Relaxed structures: Zr3AlN

The outermost plane of Al on both faces of a (110) film of Zr3AlN was replaced by Zn, Ga or In. The film has 30 atoms in its cell. They relaxed, at the in-plane lattice that an earlier step gave it.

A (110) film of Zr3AlN, about 10 Å thick, relaxed in PBEsol:
30
Lattice="8.9326 0 0 0 5.9641 0 0 0 21.8035" pbc="T T F"
Zr 0.432 0.872 6.739
Zr 4.034 0.872 6.739
Al 6.699 2.123 6.887
Zr 2.233 4.528 7.625
N 0.037 5.093 7.756
N 4.43 5.093 7.756
Zr 6.699 5.408 7.813
Al 2.233 1.882 8.557
Zr 4.835 3.184 8.823
Zr 8.563 3.184 8.823
Zr 0.418 0.003 9.795
Zr 4.048 0.003 9.795
Al 6.699 1.284 9.993
Zr 2.233 3.612 10.797
N 0 4.096 10.902
N 4.466 4.096 10.902
Zr 6.699 4.579 11.007
Al 2.233 0.943 11.811
Zr 4.884 2.224 12.008
Zr 8.514 2.224 12.008
Zr 0.369 5.007 12.98
Zr 4.097 5.007 12.98
Al 6.699 0.346 13.246
Zr 2.233 2.783 13.99
N 4.503 3.098 14.047
N 8.896 3.098 14.047
Zr 6.699 3.663 14.179
Al 2.233 0.104 14.916
Zr 4.899 1.355 15.064
Zr 8.5 1.355 15.064

A (110) film of Zr3AlN, about 10 Å thick, relaxed in r2SCAN:
30
Lattice="8.9326 0 0 0 5.9641 0 0 0 21.8035" pbc="T T F"
Zr 0.458 0.877 6.661
Zr 4.008 0.877 6.661
Al 6.699 2.132 6.832
Zr 2.233 4.504 7.548
N 0.049 5.116 7.727
N 4.417 5.116 7.727
Zr 6.699 5.431 7.773
Al 2.233 1.895 8.51
Zr 4.847 3.179 8.806
Zr 8.552 3.179 8.806
Zr 0.432 0.013 9.774
Zr 4.034 0.013 9.774
Al 6.699 1.293 9.979
Zr 2.233 3.587 10.788
N 0 4.096 10.902
N 4.466 4.096 10.902
Zr 6.699 4.605 11.015
Al 2.233 0.934 11.824
Zr 4.898 2.214 12.029
Zr 8.501 2.214 12.029
Zr 0.381 5.013 12.998
Zr 4.086 5.013 12.998
Al 6.699 0.332 13.293
Zr 2.233 2.76 14.031
N 4.516 3.076 14.076
N 8.883 3.076 14.076
Zr 6.699 3.687 14.256
Al 2.233 0.095 14.971
Zr 4.925 1.35 15.142
Zr 8.474 1.35 15.142

A (110) film of Zr3AlN, about 10 Å thick, with Zn for the outermost Al, relaxed in PBEsol:
30
Lattice="8.9326 0 0 0 5.9641 0 0 0 21.3265" pbc="T T F"
Zr 0.421 0.873 6.505
Zr 4.045 0.873 6.505
Zn 6.699 2.081 6.776
Zr 2.233 4.537 7.393
N 0.031 5.088 7.503
N 4.435 5.088 7.503
Zr 6.699 5.396 7.577
Al 2.233 1.88 8.319
Zr 4.831 3.186 8.599
Zr 8.568 3.186 8.599
Zr 0.401 0.009 9.55
Zr 4.065 0.009 9.55
Al 6.699 1.279 9.775
Zr 2.233 3.626 10.552
N 0 4.096 10.663
N 4.466 4.096 10.663
Zr 6.699 4.565 10.774
Al 2.233 0.949 11.551
Zr 4.867 2.218 11.777
Zr 8.532 2.218 11.777
Zr 0.365 5.006 12.728
Zr 4.102 5.006 12.728
Al 6.699 0.347 13.007
Zr 2.233 2.796 13.75
N 4.498 3.103 13.824
N 8.901 3.103 13.824
Zr 6.699 3.655 13.933
Zn 2.233 0.146 14.55
Zr 4.887 1.355 14.821
Zr 8.512 1.355 14.821

A (110) film of Zr3AlN, about 10 Å thick, with Zn for the outermost Al, relaxed in r2SCAN:
30
Lattice="8.9326 0 0 0 5.9641 0 0 0 21.3265" pbc="T T F"
Zr 0.451 0.879 6.431
Zr 4.015 0.879 6.431
Zn 6.699 2.089 6.714
Zr 2.233 4.508 7.318
N 0.043 5.111 7.47
N 4.423 5.111 7.47
Zr 6.699 5.424 7.537
Al 2.233 1.893 8.277
Zr 4.842 3.18 8.578
Zr 8.557 3.18 8.578
Zr 0.412 0.02 9.527
Zr 4.054 0.02 9.527
Al 6.699 1.289 9.765
Zr 2.233 3.603 10.542
N 0 4.096 10.663
N 4.466 4.096 10.663
Zr 6.699 4.588 10.784
Al 2.233 0.938 11.561
Zr 4.878 2.207 11.8
Zr 8.52 2.207 11.8
Zr 0.375 5.011 12.748
Zr 4.091 5.011 12.748
Al 6.699 0.334 13.049
Zr 2.233 2.767 13.789
N 4.51 3.081 13.856
N 8.889 3.081 13.856
Zr 6.699 3.684 14.008
Zn 2.233 0.138 14.613
Zr 4.918 1.349 14.896
Zr 8.481 1.349 14.896

A (110) film of Zr3AlN, about 10 Å thick, with Ga for the outermost Al, relaxed in PBEsol:
30
Lattice="8.9326 0 0 0 5.9641 0 0 0 21.3265" pbc="T T F"
Zr 0.404 0.889 6.508
Zr 4.062 0.889 6.508
Ga 6.699 2.082 6.726
Zr 2.233 4.541 7.385
N 0.032 5.094 7.511
N 4.434 5.094 7.511
Zr 6.699 5.404 7.583
Al 2.233 1.884 8.307
Zr 4.841 3.184 8.586
Zr 8.558 3.184 8.586
Zr 0.42 0.004 9.556
Zr 4.047 0.004 9.556
Al 6.699 1.281 9.769
Zr 2.233 3.614 10.555
N 0 4.096 10.663
N 4.466 4.096 10.663
Zr 6.699 4.578 10.771
Al 2.233 0.946 11.558
Zr 4.886 2.223 11.771
Zr 8.513 2.223 11.771
Zr 0.375 5.007 12.741
Zr 4.091 5.007 12.741
Al 6.699 0.343 13.019
Zr 2.233 2.788 13.744
N 4.498 3.098 13.816
N 8.901 3.098 13.816
Zr 6.699 3.65 13.942
Ga 2.233 0.145 14.6
Zr 4.871 1.338 14.818
Zr 8.528 1.338 14.818

A (110) film of Zr3AlN, about 10 Å thick, with Ga for the outermost Al, relaxed in r2SCAN:
30
Lattice="8.9326 0 0 0 5.9641 0 0 0 21.3265" pbc="T T F"
Zr 0.436 0.895 6.432
Zr 4.03 0.895 6.432
Ga 6.699 2.09 6.669
Zr 2.233 4.515 7.308
N 0.044 5.117 7.479
N 4.422 5.117 7.479
Zr 6.699 5.429 7.547
Al 2.233 1.9 8.265
Zr 4.852 3.177 8.569
Zr 8.547 3.177 8.569
Zr 0.432 0.015 9.534
Zr 4.034 0.015 9.534
Al 6.699 1.291 9.758
Zr 2.233 3.59 10.551
N 0 4.096 10.663
N 4.466 4.096 10.663
Zr 6.699 4.602 10.775
Al 2.233 0.936 11.568
Zr 4.899 2.213 11.792
Zr 8.5 2.213 11.792
Zr 0.386 5.014 12.757
Zr 4.08 5.014 12.757
Al 6.699 0.328 13.062
Zr 2.233 2.763 13.78
N 4.51 3.074 13.847
N 8.889 3.074 13.847
Zr 6.699 3.676 14.019
Ga 2.233 0.137 14.657
Zr 4.903 1.332 14.895
Zr 8.496 1.332 14.895

A (110) film of Zr3AlN, about 10 Å thick, with In for the outermost Al, relaxed in PBEsol:
30
Lattice="8.9326 0 0 0 5.9641 0 0 0 21.3265" pbc="T T F"
In 6.699 2.223 6.398
Zr 0.475 0.859 6.493
Zr 3.991 0.859 6.493
Zr 2.233 4.515 7.398
N 0.038 5.092 7.512
N 4.429 5.092 7.512
Zr 6.699 5.438 7.574
Al 2.233 1.88 8.341
Zr 4.839 3.188 8.585
Zr 8.56 3.188 8.585
Zr 0.405 0.002 9.551
Zr 4.062 0.002 9.551
Al 6.699 1.282 9.783
Zr 2.233 3.625 10.561
N 0 4.096 10.663
N 4.466 4.096 10.663
Zr 6.699 4.566 10.766
Al 2.233 0.945 11.544
Zr 4.871 2.225 11.775
Zr 8.528 2.225 11.775
Zr 0.372 5.004 12.742
Zr 4.094 5.004 12.742
Al 6.699 0.347 12.985
Zr 2.233 2.753 13.753
N 4.504 3.099 13.814
N 8.895 3.099 13.814
Zr 6.699 3.677 13.928
Zr 4.941 1.369 14.834
Zr 8.457 1.369 14.834
In 2.233 0.005 14.928

A (110) film of Zr3AlN, about 10 Å thick, with In for the outermost Al, relaxed in r2SCAN:
30
Lattice="8.9326 0 0 0 5.9641 0 0 0 21.3265" pbc="T T F"
In 6.699 2.236 6.325
Zr 0.504 0.863 6.412
Zr 3.963 0.863 6.412
Zr 2.233 4.486 7.318
N 0.051 5.117 7.485
N 4.415 5.117 7.485
Zr 6.699 5.466 7.537
Al 2.233 1.895 8.292
Zr 4.852 3.182 8.567
Zr 8.547 3.182 8.567
Zr 0.419 0.013 9.528
Zr 4.048 0.013 9.528
Al 6.699 1.29 9.772
Zr 2.233 3.598 10.55
N 0 4.096 10.663
N 4.466 4.096 10.663
Zr 6.699 4.593 10.776
Al 2.233 0.937 11.555
Zr 4.885 2.215 11.798
Zr 8.514 2.215 11.798
Zr 0.386 5.01 12.76
Zr 4.081 5.01 12.76
Al 6.699 0.333 13.034
Zr 2.233 2.725 13.79
N 4.517 3.074 13.842
N 8.881 3.074 13.842
Zr 6.699 3.705 14.008
Zr 4.97 1.365 14.914
Zr 8.429 1.365 14.914
In 2.233 5.956 15.002
